Cubic In2CO from first principles

This crystal was built from In2CO (R-3m; itself made from ScN by substitution) by rearranging the C and O atoms into a pattern of space group Fd-3m.

How was it computed?
PBE: plane-wave DFT (Quantum ESPRESSO), gave the structure
MACE-MPA-0: machine-learned potential, relaxed for itself

Computing times, on virtual CPUs of a shared server
Method | k-points | One run
PBE (Quantum ESPRESSO) | 5×5×5 | 2 min on 4 CPUs
MACE-MPA-0 | n/a | under 1 s on 1 CPU
One run is the wall time to compute the 16-atom cell from scratch, at fixed geometry with those k-points, plus any analysis of its bands, orbitals and charges, which differs between methods.

A machine-learned potential finds that this structure, once disturbed, distorts and gains at least 37 meV per atom. The density of states is a broadened average over interpolated bands, and can be 20% or more from the value at the Fermi level itself. The orbitals' densities at the program's own Fermi level add up to more than the PBE density of states. Two such values in three are over 10% too low, and some by half. The formation energy's elemental references include diamond-cubic C.

Where are the atoms?
Cubic, Fd-3m (No. 227, origin choice 1), with a = 9.629 Å
C 16d (0.125, 0.125, 0.625)
O 16c (0.125, 0.125, 0.125)
In 32e (0.118, 0.118, 0.382)

What is known of its stability?
At 0 K, MACE-MPA-0 finds it unstable against strain. In PBE another ordering, of space group P4/mmm, lies 66 meV/atom lower.

What does the calculation predict?
Formation energy (eV/atom): PBE gives 0.102, MACE-MPA-0 gives 0.021
Volume per atom (Å³): PBE gives 13.95, MACE-MPA-0 gives 14.03
Density of states within 0.4 eV of E_F (states/eV per atom): PBE gives 0.23

It has no band gap in PBE.